Relaxed structures from a DFT study of S on O's site in Y3Al5O12 (Ia-3d)

They can include metastable forms and reference structures, such as a clean host or a free molecule. Learned potentials proposed many of the starting structures, and made any amorphous part.

A periodic cell (Al40O95SY24, charge +3, atomic moments summing to 0.8 μB), relaxed in r2SCAN:
160
Lattice="0 0 -12.0104 0 12.0104 0 12.0104 0 0" pbc="T T T"
Al 11.983 0.017 -11.956
Al 6.199 0.06 -11.968
Al 9.056 1.529 -12.001
Y 9 4.512 -11.997
Al 12.002 5.995 -12
Y 3.009 7.49 -12.005
Al 8.986 7.498 -12.001
Y 9.045 10.494 -11.973
Al 2.954 10.506 -11.874
Y 2.993 1.552 -11.819
O 5.386 1.744 -11.649
O 6.585 4.2 -11.645
O 0.621 7.791 -11.64
O 11.392 10.219 -11.617
O 7.868 0.386 -11.375
O 4.199 5.634 -11.433
O 10.215 6.377 -11.405
O 1.765 11.649 -11.285
O 9.632 2.652 -10.779
O 2.384 3.421 -10.763
O 8.383 8.644 -10.797
O 3.644 9.365 -10.798
Al 6.004 2.989 -10.501
Y 11.989 3.031 -10.484
Al 0.004 8.996 -10.5
Y 6.023 8.989 -10.5
O 5.586 11.456 -10.293
O 11.623 0.645 -10.228
O 0.357 5.405 -10.217
O 6.369 6.603 -10.225
O 3.373 1.237 -9.593
O 8.64 4.792 -9.6
O 2.645 7.224 -9.625
O 9.363 10.798 -9.628
O 7.224 2.386 -9.378
O 4.786 3.607 -9.383
O 10.789 8.405 -9.375
O 1.233 9.602 -9.386
Al 10.48 0.015 -9.055
Al 4.511 0.011 -9.001
Y 7.516 0.005 -8.975
Al 2.995 3.04 -8.98
Al 9.009 3.009 -8.991
Al 1.499 6.02 -9.018
Y 4.512 6.007 -9.01
Al 7.506 6.012 -9.002
Y 10.498 6.013 -9
Al 3.01 8.999 -8.988
Al 9.003 9.016 -8.997
Y 1.497 12.004 -9.008
O 1.219 2.401 -8.621
O 10.796 3.588 -8.59
O 4.795 8.409 -8.634
O 7.213 9.645 -8.638
O 9.384 1.216 -8.374
O 2.626 4.81 -8.389
O 8.63 7.238 -8.4
O 3.382 10.8 -8.416
O 11.613 11.379 -7.874
O 5.653 0.597 -7.795
O 6.378 5.399 -7.787
O 0.37 6.64 -7.803
Al 0.022 3 -7.471
Y 6.014 3.027 -7.504
Y 0 8.979 -7.524
Al 6.008 9.02 -7.5
O 3.614 2.653 -7.229
O 8.392 3.369 -7.206
O 2.392 8.649 -7.222
O 9.625 9.404 -7.213
O 1.779 0.362 -6.673
O 10.216 5.66 -6.601
O 4.222 6.37 -6.633
O 7.837 11.662 -6.581
O 0.592 4.265 -6.375
O 6.618 7.804 -6.373
O 5.413 10.238 -6.362
O 11.507 1.772 -6.251
Al 11.981 11.947 -6.221
Al 3.004 1.498 -6.066
Y 8.992 1.525 -5.972
Y 3 4.541 -6.048
Al 8.978 4.537 -6.018
Al 6.006 6.017 -6.004
Al -0.001 6.069 -6.028
Al 3.008 7.498 -6.041
Y 9.002 7.528 -6.002
Y 3.009 10.495 -6.008
Al 9.06 10.533 -5.978
Al 6.034 12.009 -6.027
O 6.592 1.79 -5.62
O 5.379 4.23 -5.624
O 11.416 7.838 -5.637
O 0.601 10.277 -5.645
O 4.211 0.375 -5.433
O 7.777 5.654 -5.388
O 1.783 6.394 -5.411
O 10.318 11.679 -5.363
O 2.433 2.651 -4.811
O 9.569 3.41 -4.778
O 3.649 8.595 -4.832
O 8.427 9.413 -4.772
Al 5.971 3.011 -4.5
Y 11.835 3.285 -4.485
Y 6.045 9.002 -4.505
Al 0.01 9.052 -4.499
O 11.616 5.504 -4.217
O 5.638 6.633 -4.209
O 6.404 11.419 -4.218
S 1.12 0.97 -3.91
O 8.653 1.207 -3.587
O 3.362 4.851 -3.615
O 9.361 7.245 -3.6
O 2.75 10.686 -3.598
O 4.718 2.402 -3.359
O 7.185 3.584 -3.351
O 1.224 8.424 -3.364
O 10.799 9.643 -3.359
Y 4.567 0.044 -3.17
Al 3.085 8.922 -3.099
Al 7.521 -0.001 -2.975
Al 8.975 3.003 -2.971
Al 2.995 3.159 -3.027
Al 4.51 6.042 -2.997
Y 7.497 6.014 -2.999
Al 10.474 6.042 -2.978
Y 1.481 6.067 -3.007
Al 9.005 9.017 -2.996
Y 10.52 12.003 -2.921
O 2.263 1.088 -2.747
O 1.198 3.664 -2.662
O 10.77 2.41 -2.616
O 7.242 8.424 -2.615
O 4.81 9.574 -2.638
O 9.365 4.795 -2.397
O 3.366 7.245 -2.366
O 8.668 10.82 -2.354
Al 2.062 11.258 -2.098
O 6.332 0.574 -1.769
O 5.609 5.384 -1.786
O 11.625 6.617 -1.774
O 0.369 11.364 -1.716
Al 0.017 2.996 -1.501
Y 5.991 3.018 -1.492
Y 11.918 8.933 -1.481
Al 6.014 9.011 -1.494
O 8.381 2.625 -1.197
O 3.508 3.291 -1.222
O 9.607 8.635 -1.201
O 2.29 9.546 -1.226
O 3.589 11.719 -1.051
O 10.248 0.383 -0.605
O 1.779 5.649 -0.624
O 7.778 6.365 -0.604
O 0.658 1.782 -0.372
O 11.413 4.209 -0.369
O 5.403 7.794 -0.366
O 6.544 10.273 -0.365
Al 2.972 4.509 -0.014
Al 5.998 6.002 0.001

A periodic cell (Al40O95SY24, charge +6), relaxed in r2SCAN:
160
Lattice="0 0 -12.0104 0 12.0104 0 12.0104 0 0" pbc="T T T"
Al 6.219 0.068 -11.954
Al 9.054 1.522 -11.99
Al 2.961 4.531 -11.995
Y 9.002 4.512 -11.997
Al 8.983 7.491 -11.998
Y 9.058 10.483 -11.968
Y 2.985 1.574 -11.881
Al 2.912 10.506 -11.942
O 5.39 1.722 -11.645
O 6.588 4.196 -11.638
O 0.638 7.792 -11.64
O 11.413 10.228 -11.639
O 4.203 5.637 -11.423
O 10.221 6.373 -11.408
O 7.874 0.372 -11.35
O 1.732 11.645 -11.334
O 9.628 2.649 -10.773
O 2.353 3.424 -10.766
O 8.384 8.647 -10.795
O 3.572 9.427 -10.765
Al 6.013 2.974 -10.505
Y 11.97 3.035 -10.508
Al 0.024 9.006 -10.516
Y 6.023 8.986 -10.502
O 11.579 0.649 -10.274
O 0.341 5.372 -10.237
O 6.361 6.624 -10.216
O 5.576 11.443 -10.234
O 3.361 1.252 -9.726
O 2.632 7.129 -9.66
O 8.641 4.788 -9.597
O 9.361 10.807 -9.607
O 7.218 2.355 -9.368
O 4.788 3.6 -9.392
O 10.814 8.436 -9.377
O 1.286 9.62 -9.379
Y 1.433 0.012 -9.19
Al 10.47 0.037 -9.057
Al 4.496 0.105 -9.056
Al 2.934 8.783 -9.054
Al 2.981 3.038 -9.025
Al 9.019 3.004 -8.997
Y 4.527 5.937 -9.045
Al 1.475 5.95 -9.029
Al 7.518 6.027 -9.013
Y 10.495 6.009 -9.016
Al 9.004 9.016 -8.999
Y 7.518 11.997 -8.958
O 1.232 2.296 -8.596
O 10.816 3.565 -8.595
O 4.721 8.522 -8.643
O 7.206 9.636 -8.634
O 2.608 4.761 -8.393
O 8.65 7.243 -8.402
O 9.372 1.209 -8.349
O 11.687 11.457 -7.878
O 6.388 5.398 -7.803
O 0.381 6.634 -7.823
O 3.21 11.591 -7.826
O 5.486 0.708 -7.709
Al 0.027 2.955 -7.474
Y 6.087 3.109 -7.509
Al 5.992 9.015 -7.505
Y 11.996 8.98 -7.531
O 3.611 2.635 -7.271
O 8.395 3.373 -7.218
O 2.419 8.681 -7.242
O 9.636 9.425 -7.214
Al 3.729 1.005 -6.778
O 4.212 6.334 -6.685
O 10.232 5.644 -6.605
O 7.793 11.651 -6.618
O 0.604 4.214 -6.368
O 6.598 7.786 -6.401
O 5.417 10.223 -6.356
O 11.483 1.736 -6.248
Al 11.746 11.917 -6.18
Y 3.003 4.493 -6.094
Al 0.007 6.065 -6.055
Al 3.009 7.455 -6.077
Y 8.923 1.538 -5.957
Al 8.966 4.55 -6.037
Al 6.002 6.018 -6.014
Y 9.004 7.513 -6.01
Al 8.982 10.5 -5.983
Al 6.111 11.944 -5.923
Y 3.01 10.384 -5.845
O 1.873 0.577 -5.703
O 11.428 7.845 -5.667
O 6.602 1.788 -5.609
O 5.369 4.224 -5.632
O 0.538 10.349 -5.627
O 1.782 6.362 -5.452
O 7.77 5.657 -5.405
O 4.357 0.287 -5.346
O 10.192 11.668 -5.343
O 9.514 3.411 -4.785
O 3.652 8.511 -4.827
O 8.396 9.376 -4.777
O 2.428 2.663 -4.715
Al 5.962 3.015 -4.493
Y 11.69 3.358 -4.497
Y 6.063 8.955 -4.498
Al 11.989 9.047 -4.505
S 1.631 1.403 -4.43
O 11.604 5.524 -4.229
O 5.653 6.63 -4.219
O 6.48 11.367 -4.178
O 3.371 4.896 -3.65
O 8.643 1.213 -3.57
O 9.352 7.239 -3.601
O 2.725 10.61 -3.646
O 1.209 8.405 -3.395
O 10.775 9.637 -3.37
O 4.703 2.438 -3.335
O 7.179 3.585 -3.346
O 2.347 0.955 -3.153
Al 3.079 8.884 -3.085
Y 4.622 12.009 -3.139
Al 8.953 2.99 -2.963
Y 7.505 5.995 -3
Al 10.467 6.049 -2.971
Y 1.472 6.085 -3.039
Al 4.527 6.064 -3.002
Al 8.99 9 -2.986
Al 3.085 3.303 -2.938
Al 7.542 12.006 -2.932
Y 10.481 11.98 -2.914
O 10.828 2.342 -2.677
O 1.228 3.607 -2.692
O 7.232 8.418 -2.597
O 4.797 9.581 -2.644
O 9.389 4.766 -2.411
O 3.363 7.235 -2.356
O 8.671 10.806 -2.325
Al 2.014 11.239 -2.201
O 6.336 0.575 -1.754
O 5.605 5.386 -1.787
O 11.632 6.615 -1.78
O 0.353 11.409 -1.802
Al 0.029 2.977 -1.525
Y 6.022 3.017 -1.483
Y 11.899 8.911 -1.494
Al 6.001 9.016 -1.49
O 2.272 9.532 -1.276
O 8.395 2.616 -1.197
O 3.528 3.329 -1.19
O 9.608 8.625 -1.198
O 3.471 11.757 -1.147
O 10.238 0.386 -0.625
O 1.78 5.65 -0.64
O 7.775 6.358 -0.604
O 0.685 1.766 -0.412
O 11.415 4.187 -0.398
O 5.379 7.804 -0.36
O 6.493 10.288 -0.349
Al 11.965 0.024 -0.011
Al 5.999 6.004 -0.004
Al 12.001 5.988 -0.003
Y 3.01 7.485 -0.036

A periodic cell (Al40O95SY24, charge +5, atomic moments summing to 0.8 μB), relaxed in r2SCAN:
160
Lattice="0 0 -12.0104 0 12.0104 0 12.0104 0 0" pbc="T T T"
Al 11.987 0.023 -11.987
Al 6.206 0.055 -11.971
Al 9.068 1.519 -12.004
Al 2.969 4.531 -11.952
Y 9.005 4.506 -12.001
Y 3.005 7.492 -12.008
Y 9.044 10.485 -11.978
Al 2.977 10.501 -11.859
Y 3.025 1.543 -11.765
O 6.587 4.191 -11.652
O 0.623 7.78 -11.657
O 11.414 10.222 -11.653
O 5.392 1.731 -11.645
O 7.872 0.382 -11.386
O 4.201 5.651 -11.403
O 10.217 6.362 -11.424
O 1.775 11.643 -11.299
O 9.641 2.648 -10.785
O 8.381 8.635 -10.807
O 3.651 9.354 -10.794
O 2.37 3.413 -10.736
Al 6.007 2.983 -10.5
Y 11.99 3.022 -10.486
Al 0.007 8.992 -10.521
Y 6.028 8.978 -10.512
O 11.624 0.643 -10.253
O 5.578 11.447 -10.305
O 0.362 5.392 -10.232
O 6.378 6.603 -10.235
O 3.366 1.227 -9.556
O 8.643 4.783 -9.605
O 2.636 7.222 -9.633
O 9.356 10.795 -9.649
O 7.226 2.379 -9.381
O 4.781 3.596 -9.385
O 10.791 8.405 -9.393
O 1.232 9.601 -9.4
Al 10.469 0.018 -9.087
Y 7.511 0 -8.986
Al 9.015 3.002 -9
Al 2.987 3.056 -8.985
Al 1.494 6.018 -9.026
Y 4.518 6.019 -9.026
Al 7.51 6.009 -9.011
Y 10.497 6.008 -9.015
Al 3.006 8.986 -8.998
Al 9 9.01 -9.01
Y 1.476 11.97 -9.043
Al 4.512 11.997 -9.011
O 1.232 2.38 -8.6
O 10.807 3.579 -8.583
O 4.789 8.401 -8.637
O 7.211 9.643 -8.649
O 9.383 1.211 -8.378
O 2.627 4.816 -8.383
O 8.637 7.231 -8.403
O 3.374 10.793 -8.408
O 11.598 11.373 -7.905
O 5.623 0.601 -7.792
O 6.374 5.4 -7.794
O 0.366 6.627 -7.806
Al 0.035 2.99 -7.466
Y 6.04 3.044 -7.515
Al 6.009 9.016 -7.514
Y 11.992 8.976 -7.541
O 3.618 2.704 -7.212
O 8.384 3.363 -7.216
O 2.372 8.644 -7.229
O 9.623 9.4 -7.225
O 1.754 0.319 -6.661
O 10.225 5.637 -6.591
O 4.206 6.373 -6.634
O 7.819 11.658 -6.597
O 6.613 7.801 -6.384
O 5.406 10.231 -6.371
Al 3.091 1.379 -6.291
O 0.637 4.239 -6.346
Al 11.911 11.932 -6.258
O 11.514 1.77 -6.225
Y 3.025 4.586 -6.07
Y 8.96 1.514 -5.987
Al 8.954 4.539 -6.036
Al 6.008 6.025 -6.014
Al 0.001 6.079 -6.04
Al 2.994 7.504 -6.046
Y 9 7.524 -6.013
Y 3.014 10.452 -6.033
Al 9.037 10.52 -5.996
Al 6.038 11.996 -6.039
O 6.567 1.79 -5.617
O 5.359 4.24 -5.629
O 11.421 7.841 -5.645
O 0.575 10.316 -5.62
O 4.209 0.358 -5.442
O 7.765 5.652 -5.394
O 1.782 6.395 -5.407
O 10.286 11.676 -5.38
O 2.216 2.292 -4.872
O 9.523 3.405 -4.785
O 3.629 8.608 -4.838
O 8.413 9.406 -4.782
Al 5.949 3.021 -4.506
Y 11.71 3.346 -4.511
Y 6.05 8.995 -4.521
Al 12.002 9.06 -4.506
O 11.606 5.513 -4.221
O 5.631 6.639 -4.22
O 6.409 11.416 -4.225
S 1.545 1.144 -4.045
O 8.652 1.204 -3.593
O 3.352 4.853 -3.638
O 9.345 7.239 -3.603
O 2.7 10.745 -3.603
O 4.648 2.444 -3.375
O 7.166 3.567 -3.351
O 1.22 8.441 -3.372
O 10.781 9.638 -3.363
Y 4.599 0.012 -3.161
Al 3.071 8.925 -3.115
Al 7.521 -0.001 -2.98
Al 8.951 2.985 -2.983
Y 7.49 6.006 -3.004
Al 10.458 6.046 -2.976
Y 1.469 6.103 -3.023
Al 4.512 6.06 -3.005
Al 8.986 9.007 -3.001
Y 10.491 11.963 -2.942
Al 3.092 3.292 -2.826
O 2.345 1.167 -2.749
O 10.855 2.336 -2.68
O 1.251 3.585 -2.727
O 4.783 9.604 -2.655
O 7.22 8.425 -2.626
O 9.38 4.762 -2.422
O 3.356 7.251 -2.386
O 8.657 10.815 -2.36
Al 2.067 11.196 -2.043
O 6.327 0.585 -1.782
O 5.589 5.374 -1.793
O 11.629 6.612 -1.787
O 0.381 11.426 -1.796
Al 0.049 2.968 -1.517
Y 6.027 3.011 -1.475
Y 11.894 8.918 -1.488
Al 5.994 9.016 -1.508
O 8.407 2.612 -1.214
O 9.599 8.627 -1.211
O 2.29 9.544 -1.219
O 3.562 3.323 -1.121
O 3.578 11.723 -1.059
O 10.256 0.38 -0.626
O 1.788 5.628 -0.642
O 7.775 6.351 -0.624
O 0.707 1.772 -0.39
O 11.432 4.186 -0.404
O 5.391 7.792 -0.386
O 6.53 10.277 -0.383
Al 5.998 6.003 -0.005
Al 12.005 5.984 0.001
Al 8.98 7.487 0

A periodic cell (Al20O47SY12, charge +2), relaxed in r2SCAN:
80
Lattice="6.0052 6.0052 -6.0052 6.0052 6.0052 6.0052 6.0052 -6.0052 -6.0052" pbc="T T T"
Al 12.004 0.002 -11.922
O 11.646 0.661 -10.202
Al 9.092 2.927 -9.064
Al 10.507 0.037 -9.03
O 13.265 2.431 -8.621
O 9.396 1.233 -8.352
Al 12.046 3.012 -7.491
O 8.315 3.492 -7.257
O 7.849 -0.347 -6.605
O 6.692 -4.225 -6.378
O 12.516 4.326 -6.4
O 11.492 1.781 -6.309
Al 9.061 -1.485 -6.014
Al 6.041 -0.017 -6.025
Y 9.035 1.493 -5.979
Y 15.083 4.526 -6.019
Al 8.914 4.515 -5.931
O 6.621 1.778 -5.621
O 10.324 -0.345 -5.41
O 13.892 6.406 -5.383
O 7.774 5.646 -5.246
O 14.476 2.762 -4.858
O 8.442 -2.553 -4.752
O 9.617 3.4 -4.815
Y 6.036 -2.984 -4.496
Al 5.983 2.975 -4.481
Y 11.921 3.221 -4.501
O 11.595 5.518 -4.299
O 6.411 -0.588 -4.222
O 8.69 1.208 -3.61
O 15.375 4.848 -3.597
O 9.391 7.26 -3.589
O 4.725 2.372 -3.353
O 7.214 3.554 -3.358
O 13.247 8.394 -3.377
Y 4.564 0.045 -3.176
Al 14.983 3.113 -3.071
Al 9.027 -2.955 -2.973
Al 7.546 0.009 -2.995
Al 9.004 2.995 -2.971
Y 7.518 6.008 -2.987
Al 10.506 6.033 -2.989
Y 13.524 6.05 -2.98
Y 10.59 0.017 -2.895
O 13.208 3.674 -2.665
O 4.823 -2.446 -2.616
O 10.774 2.442 -2.607
O 9.388 4.794 -2.427
O 8.678 -1.179 -2.344
O 5.613 5.357 -1.852
O 6.354 0.607 -1.791
O 11.663 6.588 -1.787
Y 5.997 2.985 -1.513
Al 12.042 2.996 -1.501
Y 11.944 8.943 -1.476
O 8.394 2.629 -1.205
O 3.525 3.285 -1.231
O 9.635 8.641 -1.227
O 3.545 -0.261 -1.088
O 7.809 6.362 -0.707
O 10.285 0.393 -0.607
O 11.442 4.218 -0.359
Al 6.025 5.953 -0.192
Al 6.221 0.116 0.015
Al 9.08 1.524 -0.023
Y 9.02 4.505 -0.002
Al 8.976 7.525 -0.02
Y 3.005 1.559 0.193
O 6.613 4.228 0.331
O 5.414 1.779 0.355
O 11.37 10.212 0.443
O 10.216 6.389 0.572
O 9.687 2.611 1.195
Al 6.034 3.03 1.504
S 6.926 6.842 2.079
O 8.769 4.669 2.396
O 4.819 3.633 2.637
O 8.233 7.092 3.16
Al 8.015 5.339 3.826
O 6.38 5.282 4.4

A periodic cell (Al20O47SY12, charge +6), relaxed in r2SCAN:
80
Lattice="6.0052 6.0052 -6.0052 6.0052 6.0052 6.0052 6.0052 -6.0052 -6.0052" pbc="T T T"
O 11.604 0.673 -10.265
Al 10.464 0.077 -9.094
Al 9.069 -2.685 -8.872
Al 14.936 3.015 -8.944
O 13.204 2.38 -8.598
O 9.362 1.252 -8.374
Al 12.006 3.002 -7.488
O 8.283 3.505 -7.166
O 7.818 -0.34 -6.605
O 6.758 -4.237 -6.371
O 12.563 4.332 -6.406
Al 11.905 -0.058 -6.243
O 11.462 1.808 -6.239
Y 15.08 4.62 -6.063
Al 5.988 -5.976 -5.989
Y 8.986 1.504 -5.995
Al 8.996 -1.463 -5.926
Al 8.908 4.506 -5.815
O 6.565 1.787 -5.592
O 10.268 -0.33 -5.364
O 13.866 6.443 -5.417
O 7.736 5.645 -5.255
O 8.388 -2.577 -4.714
O 13.95 2.207 -4.68
O 9.562 3.359 -4.7
Y 11.764 3.458 -4.604
Y 6.007 -2.992 -4.484
Al 5.859 3.011 -4.524
O 11.518 5.596 -4.338
O 6.401 -0.583 -4.233
O 15.341 4.867 -3.711
O 8.748 1.248 -3.527
O 9.321 7.241 -3.507
O 4.571 2.436 -3.407
O 7.05 3.608 -3.377
O 13.234 8.442 -3.359
Y 4.563 0.016 -3.163
O 11.978 1.712 -3.129
Y 10.523 -0.22 -3.01
Al 7.526 0.042 -2.999
Al 8.698 3.042 -3.023
Y 7.432 6.022 -3.009
Al 10.46 6.028 -2.964
Y 13.489 6.153 -3.014
O 13.263 3.796 -2.726
O 4.788 -2.435 -2.617
O 9.4 4.698 -2.463
O 8.623 -1.191 -2.353
Al 2.089 -0.852 -2.015
O 5.511 5.371 -1.879
O 6.321 0.653 -1.82
O 11.623 6.605 -1.786
Y 5.918 3.02 -1.489
Y 11.921 8.928 -1.466
Al 12.345 3.052 -1.437
O 8.374 2.654 -1.253
O 3.521 3.349 -1.143
O 9.51 8.68 -1.101
O 3.607 -0.33 -0.996
O 10.273 0.442 -0.728
O 7.706 6.294 -0.654
O 11.456 4.172 -0.443
Al 9.062 1.544 -0.075
Al 8.944 7.392 -0.116
Al 6.193 0.174 -0.033
Y 8.983 4.468 0.002
Al 12.027 5.99 -0.023
Y 3.041 1.533 0.26
O 5.392 1.811 0.353
O 6.528 4.276 0.377
O 11.326 10.256 0.352
O 10.178 6.347 0.556
O 9.653 2.627 1.16
Al 6 3.033 1.523
S 7.277 7.095 2.257
O 8.723 4.723 2.427
O 4.742 3.554 2.67
Al 9.087 2.924 2.888
O 8.286 7.146 3.385
O 6.393 5.328 4.238

A periodic cell (Al20O47SY12, charge +6), relaxed in HSE06:
80
Lattice="6.0052 6.0052 -6.0052 6.0052 6.0052 6.0052 6.0052 -6.0052 -6.0052" pbc="T T T"
O 11.563 0.659 -10.279
Al 10.456 0.094 -9.06
Al 9.066 2.881 -9.061
Al 9.046 -2.707 -8.928
O 13.223 2.302 -8.565
O 9.327 1.219 -8.311
Al 12.004 2.958 -7.467
O 8.252 3.515 -7.265
O 7.756 -0.344 -6.652
O 6.65 -4.251 -6.439
O 12.45 4.296 -6.369
Al 11.718 -0.095 -6.186
O 11.45 1.754 -6.221
Al 8.912 -1.482 -5.972
Al 6.058 -0.086 -5.955
Y 8.89 1.513 -5.994
Y 15.043 4.466 -6.045
Al 8.841 4.533 -5.943
O 6.599 1.786 -5.613
O 10.152 -0.341 -5.373
O 13.851 6.352 -5.393
O 7.679 5.653 -5.326
O 8.32 -2.582 -4.753
O 14.336 2.67 -4.721
O 9.473 3.461 -4.731
Y 5.989 -3.028 -4.5
Al 5.949 3.004 -4.501
Y 11.685 3.335 -4.485
O 6.408 -0.679 -4.2
O 11.502 5.531 -4.246
O 9.307 7.277 -3.735
O 8.612 1.1 -3.631
O 15.325 4.896 -3.636
O 13.185 8.371 -3.388
O 4.685 2.465 -3.338
O 7.216 3.572 -3.347
Y 7.401 6.004 -3.184
Y 4.583 -0.001 -3.148
Al 8.943 -2.983 -3.013
Al 7.485 -0.079 -2.966
Y 10.474 -0.1 -2.961
Al 8.865 2.745 -3.003
Y 13.457 6.077 -2.986
Al 10.433 6.174 -3.023
O 10.707 2.439 -2.664
O 13.177 3.62 -2.689
O 4.792 -2.489 -2.607
O 8.631 -1.24 -2.326
O 5.625 5.447 -1.876
O 6.325 0.602 -1.797
O 9.167 5.603 -1.814
O 11.479 6.71 -1.715
Y 5.979 2.983 -1.51
Al 11.989 2.974 -1.517
Y 11.952 9.008 -1.501
O 9.598 8.627 -1.25
O 8.39 2.649 -1.215
O 3.516 3.365 -1.182
O 3.44 -0.25 -1.139
O 10.202 0.326 -0.694
Al 9.599 7.005 -0.722
O 11.393 4.177 -0.378
Al 11.934 0.025 -0.018
Al 6.194 0.115 -0.006
Al 9.037 1.462 -0.046
Y 2.944 1.579 0.121
Y 8.981 4.375 0.173
O 5.39 1.769 0.329
O 7.82 6.565 0.336
O 6.493 4.307 0.355
O 11.347 10.222 0.368
O 10.326 6.278 0.649
O 9.642 2.524 1.2
Al 5.964 3.014 1.495
S 7.587 7.396 1.598
O 8.721 4.601 2.377
O 4.744 3.619 2.618
O 8.34 6.987 2.855
Al 8.001 5.277 3.79
O 6.335 5.379 4.181

A periodic cell (Al20O47SY12, charge +5, net moment 1 μB), relaxed in HSE06:
80
Lattice="6.0052 6.0052 -6.0052 6.0052 6.0052 6.0052 6.0052 -6.0052 -6.0052" pbc="T T T"
O 11.617 0.66 -10.247
Al 10.471 0.061 -9.087
Al 9.093 -2.717 -8.823
O 13.239 2.391 -8.595
O 9.36 1.229 -8.366
Al 12.033 2.986 -7.472
O 8.262 3.524 -7.217
O 7.825 -0.365 -6.623
O 6.712 -4.234 -6.389
O 12.573 4.286 -6.364
Al 11.899 -0.094 -6.266
O 11.511 1.765 -6.23
Al 5.987 -5.977 -5.979
Y 8.961 1.489 -5.974
Y 15.084 4.559 -6.038
Al 9.01 -1.472 -5.931
Al 8.901 4.514 -5.861
O 6.582 1.769 -5.63
O 10.272 -0.325 -5.374
O 13.878 6.393 -5.378
O 7.743 5.65 -5.264
O 14.192 2.267 -4.881
O 9.569 3.369 -4.784
O 8.391 -2.577 -4.721
Y 6.029 -3.009 -4.496
Al 5.95 2.99 -4.505
Y 11.757 3.308 -4.506
O 11.547 5.506 -4.311
O 6.393 -0.612 -4.227
O 15.339 4.834 -3.667
O 8.659 1.189 -3.609
O 9.34 7.235 -3.545
O 4.647 2.428 -3.37
O 7.179 3.54 -3.363
O 13.233 8.415 -3.372
Y 4.587 -0.007 -3.158
Al 8.972 -2.962 -2.974
Al 7.513 -0.002 -2.997
Y 10.503 -0.042 -2.956
Al 8.963 2.951 -2.971
Y 7.46 5.954 -3.028
Al 10.472 6.013 -2.988
Y 13.485 6.096 -2.997
O 10.856 2.327 -2.679
O 13.253 3.601 -2.728
O 4.796 -2.451 -2.598
O 9.377 4.752 -2.426
O 8.66 -1.176 -2.341
Al 2.054 -0.814 -2.054
O 5.541 5.337 -1.902
O 6.322 0.587 -1.794
O 11.624 6.6 -1.798
Y 6.013 2.957 -1.502
Al 12.063 2.961 -1.517
Y 11.932 8.942 -1.495
O 8.387 2.605 -1.214
O 9.604 8.69 -1.195
O 3.574 3.333 -1.117
O 3.545 -0.291 -1.045
O 7.741 6.283 -0.665
O 10.243 0.358 -0.638
O 11.44 4.183 -0.398
Al 9.066 7.352 -0.294
Al 6.213 0.106 0.006
Al 9.064 1.507 -0.025
Y 9.021 4.438 -0.02
Al 12.039 5.957 -0.033
Y 3.014 1.545 0.245
O 5.41 1.761 0.366
O 6.546 4.258 0.355
O 11.369 10.224 0.37
O 10.205 6.338 0.542
O 9.664 2.614 1.183
Al 5.998 3.026 1.51
S 7.573 7.106 1.942
O 8.707 4.728 2.408
O 4.771 3.614 2.643
Al 9.083 2.914 2.911
O 8.332 7.174 3.242
O 6.375 5.401 4.216

A periodic cell (Al20O47SY12, charge +4), relaxed in HSE06:
80
Lattice="6.0052 6.0052 -6.0052 6.0052 6.0052 6.0052 6.0052 -6.0052 -6.0052" pbc="T T T"
O 11.629 0.653 -10.236
Al 10.485 0.044 -9.073
Al 9.064 -2.78 -8.852
O 13.262 2.412 -8.6
O 9.376 1.225 -8.361
Al 12.06 2.994 -7.462
O 8.28 3.546 -7.232
O 7.843 -0.346 -6.605
O 6.699 -4.217 -6.372
O 12.578 4.302 -6.363
O 11.545 1.769 -6.229
Al 5.998 -5.97 -5.974
Al 6.042 -0.031 -6.031
Y 8.989 1.502 -5.971
Y 15.082 4.547 -6.024
Al 9.036 -1.461 -5.942
Al 8.92 4.522 -5.881
O 6.608 1.786 -5.63
O 10.3 -0.316 -5.375
O 13.892 6.397 -5.379
O 7.759 5.659 -5.278
O 14.225 2.357 -4.869
O 9.594 3.381 -4.795
O 8.416 -2.563 -4.726
Y 6.033 -2.995 -4.483
Al 5.976 3.004 -4.504
Y 11.806 3.286 -4.478
O 11.575 5.519 -4.299
O 6.402 -0.594 -4.22
O 15.353 4.817 -3.656
O 8.672 1.203 -3.604
O 9.365 7.25 -3.565
O 4.685 2.435 -3.371
O 7.201 3.557 -3.361
O 13.246 8.413 -3.372
Y 4.579 0.041 -3.169
Al 3.097 -3.078 -3.076
Al 8.998 -2.957 -2.972
Al 7.526 0.008 -2.992
Y 10.527 -0.011 -2.952
Al 8.987 2.976 -2.958
Y 7.486 5.971 -3.023
Al 10.491 6.03 -2.985
Y 13.501 6.083 -2.988
O 13.247 3.66 -2.678
O 4.824 -2.469 -2.584
O 10.816 2.377 -2.637
O 9.394 4.772 -2.432
O 8.68 -1.164 -2.341
O 5.565 5.342 -1.884
O 6.338 0.601 -1.79
O 11.648 6.61 -1.795
Y 6.021 2.973 -1.505
Al 12.056 2.983 -1.502
Y 11.956 8.957 -1.497
O 8.388 2.627 -1.198
O 9.619 8.682 -1.191
O 3.582 3.339 -1.135
O 3.583 -0.281 -1.042
O 7.773 6.294 -0.728
O 10.252 0.359 -0.633
O 11.447 4.203 -0.373
Al 5.951 5.928 -0.246
Al 9.038 7.39 -0.214
Al 6.22 0.112 0.012
Al 9.076 1.516 -0.024
Y 9.02 4.465 0.015
Y 3.014 1.558 0.222
O 5.422 1.776 0.363
O 6.574 4.263 0.362
O 11.388 10.231 0.369
O 10.222 6.355 0.543
O 9.683 2.609 1.191
Al 6.017 3.031 1.513
S 7.449 7.18 1.96
O 8.77 4.699 2.417
O 4.793 3.627 2.646
O 8.368 7.179 3.257
Al 8.083 5.275 3.905
O 6.391 5.417 4.214
